Pt2Cu2Zn (R-3m)

This crystal was derived from Pt2Cu2Al (R-3m; itself made from Cu by substitution) by replacing Al by Zn.

Method
Structure relaxed by r2SCAN in our DFT code. Relaxed separately: the hybrid HISS (our DFT code), PBEsol (our DFT code) and the machine-learned potential PET-OMat-S.

Computing times, on virtual CPUs of a shared AMD EPYC server
Method | k-points | One run
r2SCAN (our DFT code) | 16×16×16 | 2.3 min on 1 CPU
PBEsol (our DFT code) | 16×16×16 | 88 s on 1 CPU
mBEEF (VASP) | 16×16×16 | not given
r2SCAN+rVV10 (our DFT code) | 16×16×16 | 74 s on 1 CPU
HISS (our DFT code) | 13×13×13 | 49 s on 16 CPUs
PET-OMat-S | n/a | under 1 s on 1 CPU
One run is the wall time to compute the 5-atom cell from scratch, at fixed geometry with those k-points, plus any analysis of its bands, orbitals and charges, which differs between methods.

HISS tends to make a metal's bands too wide and its moments too large, so a GGA is often nearer to measurement. HISS is a doubly range-separated hybrid on PBE, with exact exchange only at middle range. The density of states is a broadened average over interpolated bands, and can be 20% or more from the value at the Fermi level itself.

Properties
Property | r2SCAN | HISS | PBEsol | PET-OMat-S
Formation energy (eV/atom) | −0.113 | n/a | −0.096 | −0.111
Volume per atom (Å³) | 13.61 | 13.69 | 13.40 | 13.98
Bulk modulus (GPa) | 191 | n/a | 199 | 167
Density of states at E_F (states/eV per atom) | 0.41 | 0.27 | 0.46 | n/a
Shear modulus (GPa) | 66 | n/a | 70 | 61
Debye temperature from elasticity (K) | 302 | n/a | 311 | 291
Highest phonon at Γ (cm⁻¹) | n/a | n/a | 245 | 233

It has no band gap in r2SCAN, and the states at the Fermi level are mainly Pt d. It has none in HISS either.

Stability
At 0 K, PBEsol finds no imaginary vibration at the zone centre.

Structure
Trigonal, R-3m (No. 166, hexagonal axes), with a = 2.700 Å, c = 32.331 Å
Zn 3b (0, 0, 1/2)
Cu 6c (0, 0, 0.1039)
Pt 6c (0, 0, 0.2954)